Relaxed structures: W2HfMoS4Se4

Sheets with different numbers of layers were taken from layered W2HfMoS4Se4, stacked as in the bulk. Each sheet stands free in vacuum, and its atoms and in-plane lattice relaxed.

W2HfMoS4Se4 (Pm), relaxed in PBE+D3(BJ) (VASP):
{"group": "Pm", "cell": {"a": 6.417, "b": 3.292, "c": 11.317, "beta": 104.9}, "sites": [["Hf", "1a", 0.3281, 0, 0.3394], ["Mo", "1a", 0.8267, 0, 0.8313], ["S", "1a", 0.3585, 0, 0.1172], ["S", "1a", 0.4605, 0, 0.71], ["S", "1a", 0.9434, 0, 0.2017], ["S", "1b", 0.2113, 0.5, 0.473], ["Se", "1a", 0.8994, 0, 0.622], ["Se", "1b", 0.1366, 0.5, 0.8684], ["Se", "1b", 0.6582, 0.5, 0.3748], ["Se", "1b", 0.6799, 0.5, 0.9598], ["W", "1b", 0.0713, 0.5, 0.0789], ["W", "1b", 0.5893, 0.5, 0.5907]]}

A sheet of W2HfMoS4Se4 (Pm), 1 layer, relaxed in PBE+D3(BJ) (VASP):
12
Lattice="3.2948 0 0 0 11.4937 0 0 0 16.4404" pbc="T T F"
Se 1.647 4.854 6.496
Se 0 7.704 6.497
Se 1.647 10.531 6.59
S 0 1.809 6.786
W 1.647 6.799 8.208
Mo 0 9.542 8.244
W 1.647 0.887 8.313
Hf 0 3.879 8.316
S 0 7.665 9.742
S 0 1.81 9.846
S 1.647 4.947 9.828
Se 1.647 10.449 9.952

A sheet of W2HfMoS4Se4 (Pm), 2 layers, relaxed in PBE+D3(BJ) (VASP):
24
Lattice="3.2937 0 0 0 11.4891 0 0 0 22.544" pbc="T T F"
Se 1.647 4.861 6.47
Se 0 7.697 6.516
Se 1.647 10.514 6.587
S 0 1.806 6.754
W 1.647 6.781 8.223
W 1.647 0.891 8.289
Hf 0 3.877 8.28
Mo 0 9.543 8.254
S 0 7.659 9.739
S 0 1.818 9.81
S 1.647 4.917 9.809
Se 1.647 10.473 9.943
Se 1.647 2.893 12.628
Se 0 5.732 12.629
Se 1.647 8.552 12.702
S 0 11.352 12.889
W 1.647 4.834 14.333
Hf 0 1.922 14.439
Mo 0 7.577 14.357
W 1.647 10.418 14.402
S 0 5.71 15.866
S 0 11.331 15.945
S 1.647 2.984 15.959
Se 1.647 8.496 16.057
